Relaxed structures: InGa2P2As

Biaxial strain was applied to InGa2P2As in the (001) plane. Positive strain is tensile. Indices refer to the conventional cell of the ordered crystal (I-4m2). The atoms and the rest of the lattice relaxed, so that the only stress is the imposed one.

InGa2P2As (I-4m2), relaxed in optB88-vdW (VASP):
{"group": "I-4m2", "cell": {"a": 4.046, "c": 17.245}, "sites": [["As", "2c", 0, 0.5, 0.25], ["Ga", "4e", 0, 0, 0.1669], ["In", "2b", 0, 0, 0.5], ["P", "4f", 0, 0.5, 0.5905]]}

InGa2P2As (I-4m2), relaxed in BEEF-vdW (VASP):
{"group": "I-4m2", "cell": {"a": 4.065, "c": 17.333}, "sites": [["As", "2c", 0, 0.5, 0.25], ["Ga", "4e", 0, 0, 0.1667], ["In", "2b", 0, 0, 0.5], ["P", "4f", 0, 0.5, 0.5903]]}

InGa2P2As (I-4m2), +1.2% biaxial strain in the (001) plane, relaxed in r2SCAN (VASP):
{"group": "I-4m2", "cell": {"a": 4.052, "c": 16.894}, "sites": [["As", "2c", 0, 0.5, 0.25], ["Ga", "4e", 0, 0, 0.1671], ["In", "2b", 0, 0, 0.5], ["P", "4f", 0, 0.5, 0.5907]]}

InGa2P2As (I-4m2), +1.2% biaxial strain in the (001) plane, relaxed in PBEsol (Quantum ESPRESSO):
{"group": "I-4m2", "cell": {"a": 4.043, "c": 16.817}, "sites": [["As", "2c", 0, 0.5, 0.25], ["Ga", "4e", 0, 0, 0.1668], ["In", "2b", 0, 0, 0.5], ["P", "4f", 0, 0.5, 0.5904]]}

InGa2P2As (I-4m2), +1.2% biaxial strain in the (001) plane, relaxed in optB88-vdW (VASP):
{"group": "I-4m2", "cell": {"a": 4.095, "c": 17.052}, "sites": [["As", "2c", 0, 0.5, 0.25], ["Ga", "4e", 0, 0, 0.1669], ["In", "2b", 0, 0, 0.5], ["P", "4f", 0, 0.5, 0.5904]]}

InGa2P2As (I-4m2), +1.2% biaxial strain in the (001) plane, relaxed in BEEF-vdW (VASP):
{"group": "I-4m2", "cell": {"a": 4.114, "c": 17.146}, "sites": [["As", "2c", 0, 0.5, 0.25], ["Ga", "4e", 0, 0, 0.1667], ["In", "2b", 0, 0, 0.5], ["P", "4f", 0, 0.5, 0.5902]]}

InGa2P2As (I-4m2), +2.4% biaxial strain in the (001) plane, relaxed in r2SCAN (VASP):
{"group": "I-4m2", "cell": {"a": 4.1, "c": 16.699}, "sites": [["As", "2c", 0, 0.5, 0.25], ["Ga", "4e", 0, 0, 0.1671], ["In", "2b", 0, 0, 0.5], ["P", "4f", 0, 0.5, 0.5906]]}

InGa2P2As (I-4m2), +2.4% biaxial strain in the (001) plane, relaxed in PBEsol (Quantum ESPRESSO):
{"group": "I-4m2", "cell": {"a": 4.091, "c": 16.614}, "sites": [["As", "2c", 0, 0.5, 0.25], ["Ga", "4e", 0, 0, 0.1668], ["In", "2b", 0, 0, 0.5], ["P", "4f", 0, 0.5, 0.5904]]}

InGa2P2As (I-4m2), +2.4% biaxial strain in the (001) plane, relaxed in optB88-vdW (VASP):
{"group": "I-4m2", "cell": {"a": 4.144, "c": 16.855}, "sites": [["As", "2c", 0, 0.5, 0.25], ["Ga", "4e", 0, 0, 0.1669], ["In", "2b", 0, 0, 0.5], ["P", "4f", 0, 0.5, 0.5903]]}

InGa2P2As (I-4m2), +2.4% biaxial strain in the (001) plane, relaxed in BEEF-vdW (VASP):
{"group": "I-4m2", "cell": {"a": 4.163, "c": 16.959}, "sites": [["As", "2c", 0, 0.5, 0.25], ["Ga", "4e", 0, 0, 0.1667], ["In", "2b", 0, 0, 0.5], ["P", "4f", 0, 0.5, 0.5902]]}

InGa2P2As (I-4m2), +3.6% biaxial strain in the (001) plane, relaxed in r2SCAN (VASP):
{"group": "I-4m2", "cell": {"a": 4.148, "c": 16.502}, "sites": [["As", "2c", 0, 0.5, 0.25], ["Ga", "4e", 0, 0, 0.1671], ["In", "2b", 0, 0, 0.5], ["P", "4f", 0, 0.5, 0.5906]]}

InGa2P2As (I-4m2), +3.6% biaxial strain in the (001) plane, relaxed in PBEsol (Quantum ESPRESSO):
{"group": "I-4m2", "cell": {"a": 4.139, "c": 16.404}, "sites": [["As", "2c", 0, 0.5, 0.25], ["Ga", "4e", 0, 0, 0.1668], ["In", "2b", 0, 0, 0.5], ["P", "4f", 0, 0.5, 0.5904]]}

InGa2P2As (I-4m2), +3.6% biaxial strain in the (001) plane, relaxed in optB88-vdW (VASP):
{"group": "I-4m2", "cell": {"a": 4.192, "c": 16.654}, "sites": [["As", "2c", 0, 0.5, 0.25], ["Ga", "4e", 0, 0, 0.1669], ["In", "2b", 0, 0, 0.5], ["P", "4f", 0, 0.5, 0.5903]]}

InGa2P2As (I-4m2), +3.6% biaxial strain in the (001) plane, relaxed in BEEF-vdW (VASP):
{"group": "I-4m2", "cell": {"a": 4.212, "c": 16.768}, "sites": [["As", "2c", 0, 0.5, 0.25], ["Ga", "4e", 0, 0, 0.1667], ["In", "2b", 0, 0, 0.5], ["P", "4f", 0, 0.5, 0.5901]]}

InGa2P2As (I-4m2), +3.6% biaxial strain in the (001) plane, other dimensions held, relaxed in r2SCAN (VASP):
{"group": "I-4m2", "cell": {"a": 4.148, "c": 17.086}, "sites": [["As", "2c", 0, 0.5, 0.25], ["Ga", "4e", 0, 0, 0.1671], ["In", "2b", 0, 0, 0.5], ["P", "4f", 0, 0.5, 0.5903]]}

InGa2P2As (I-4m2), +3.6% biaxial strain in the (001) plane, other dimensions held, relaxed in PBEsol (Quantum ESPRESSO):
{"group": "I-4m2", "cell": {"a": 4.139, "c": 17.017}, "sites": [["As", "2c", 0, 0.5, 0.25], ["Ga", "4e", 0, 0, 0.1668], ["In", "2b", 0, 0, 0.5], ["P", "4f", 0, 0.5, 0.5901]]}

InGa2P2As (I-4m2), +3.6% biaxial strain in the (001) plane, other dimensions held, relaxed in optB88-vdW (VASP):
{"group": "I-4m2", "cell": {"a": 4.192, "c": 17.245}, "sites": [["As", "2c", 0, 0.5, 0.25], ["Ga", "4e", 0, 0, 0.1668], ["In", "2b", 0, 0, 0.5], ["P", "4f", 0, 0.5, 0.59]]}

InGa2P2As (I-4m2), +3.6% biaxial strain in the (001) plane, other dimensions held, relaxed in BEEF-vdW (VASP):
{"group": "I-4m2", "cell": {"a": 4.212, "c": 17.332}, "sites": [["As", "2c", 0, 0.5, 0.25], ["Ga", "4e", 0, 0, 0.1666], ["In", "2b", 0, 0, 0.5], ["P", "4f", 0, 0.5, 0.5899]]}
